Relaxed structures: SnGe

The amount of As in SnGe was varied, by putting it in place of one Ge atom in cells of 32, 16 and 8 atoms. In each cell the atoms and the lattice relaxed.

As substituting for Ge in SnGe (F-43m), 6.25% As, relaxed in PBE (GPAW):
{"group": "I-43m", "cell": {"a": 12.448}, "sites": [["As", "2a", 0, 0, 0], ["Ge", "6b", 0, 0, 0.5], ["Ge", "24g", 0.0017, 0.2502, 0.7498], ["Sn", "8c", 0.1273, 0.1273, 0.1273], ["Sn", "24g", 0.1244, 0.3748, 0.3748]]}

As substituting for Ge in SnGe (F-43m), 12.5% As, relaxed in PBE (GPAW):
{"group": "F-43m", "cell": {"a": 12.474}, "sites": [["As", "4a", 0, 0, 0], ["Ge", "4b", 0, 0, 0.5], ["Ge", "24g", 0.0018, 0.25, 0.75], ["Sn", "16e", 0.1244, 0.1244, 0.6244], ["Sn", "16e", 0.1275, 0.1275, 0.1275]]}

As substituting for Ge in SnGe (F-43m), 25% As, relaxed in PBE (GPAW):
{"group": "P-43m", "cell": {"a": 6.269}, "sites": [["As", "1a", 0, 0, 0], ["Ge", "3c", 0, 0.5, 0.5], ["Sn", "4e", 0.2534, 0.2534, 0.7466]]}
